Relaxed structures: In5AlN6

One point defect at a time was put into In5AlN6: N vacancy (site 1 of 6); N vacancy (site 4 of 6); O interstitial. The perfect cell has 36 atoms. Its lattice was held, and the atoms relaxed.

A neutral N vacancy (site 1 of 6) in In5AlN6 (P3m1), 36-atom cell, relaxed in PBE (Quantum ESPRESSO):
{"group": "P31m", "cell": {"a": 6.07, "c": 17.126}, "sites": [["Al", "3c", 0, 0.6066, 0.335], ["In", "1a", 0, 0, 0.199], ["In", "1a", 0, 0, 0.4858], ["In", "1a", 0, 0, 0.8335], ["In", "2b", "1/3", "2/3", 0.1702], ["In", "2b", "1/3", "2/3", 0.4924], ["In", "2b", "1/3", "2/3", 0.8356], ["In", "3c", 0, 0.6689, 0.6626], ["In", "3c", 0, 0.672, 0.007], ["N", "1a", 0, 0, 0.6134], ["N", "1a", 0, 0, 0.9602], ["N", "2b", "1/3", "2/3", 0.3033], ["N", "2b", "1/3", "2/3", 0.6175], ["N", "2b", "1/3", "2/3", 0.9642], ["N", "3c", 0, 0.6632, 0.4413], ["N", "3c", 0, 0.6657, 0.7897], ["N", "3c", 0, 0.6788, 0.1359]]}

A neutral N vacancy (site 4 of 6) in In5AlN6 (P3m1), 36-atom cell, relaxed in PBE (Quantum ESPRESSO) (doubtful: the result may have an error that comes from the set-up or the analysis):
{"group": "P31m", "cell": {"a": 6.07, "c": 17.126}, "sites": [["Al", "1a", 0, 0, 0.3251], ["Al", "2b", "1/3", "2/3", 0.3383], ["In", "1a", 0, 0, 0.005], ["In", "1a", 0, 0, 0.6641], ["In", "2b", "1/3", "2/3", 0.0053], ["In", "2b", "1/3", "2/3", 0.6608], ["In", "3c", 0, 0.3137, 0.4899], ["In", "3c", 0, 0.3341, 0.1766], ["In", "3c", 0, 0.3345, 0.8336], ["N", "1a", 0, 0, 0.1345], ["N", "1a", 0, 0, 0.7906], ["N", "2b", "1/3", "2/3", 0.1345], ["N", "2b", "1/3", "2/3", 0.4478], ["N", "2b", "1/3", "2/3", 0.7883], ["N", "3c", 0, 0.3281, 0.3096], ["N", "3c", 0, 0.3313, 0.6169], ["N", "3c", 0, 0.3337, 0.9617]]}

A neutral O interstitial in In5AlN6 (P3m1), 36-atom cell, relaxed in PBE (Quantum ESPRESSO):
37
Lattice="0 6.0699 0 -5.2567 -3.0349 0 0 0 17.1255" pbc="T T T"
In -3.497 2.008 0.082
In -0.011 1.974 0.066
In -1.764 5.037 0.125
N -5.236 -1.114 2.233
N -3.447 1.998 2.259
N -1.711 5.011 2.324
In -5.181 0.919 2.921
In -1.725 0.974 3.082
In -3.481 4.006 3.057
N -4.775 0.646 5.08
N -3.524 -1.978 5.275
N -1.81 1.167 5.289
O -0.322 4.982 5.36
Al -0.024 1.907 5.794
Al -3.522 2.103 5.765
Al -2.058 -0.746 5.853
N -1.935 -0.929 7.719
N -3.622 2.08 7.656
N -0.124 2.059 7.671
In -0.135 4.109 8.361
In -3.645 -1.986 8.465
In -1.881 1.091 8.465
N -3.604 -2.001 10.635
N -1.846 1.049 10.635
N -0.093 4.074 10.56
In -1.833 -0.991 11.344
In -3.613 2.041 11.367
In -0.092 2.068 11.365
N -1.795 -1.015 13.524
N -3.564 2.02 13.545
N -0.051 2.033 13.546
In -3.547 -2.02 14.276
In -1.804 1.004 14.275
In -0.054 4.05 14.312
N -1.767 0.972 16.452
N -3.498 4.027 16.454
N -0.012 4.024 16.496
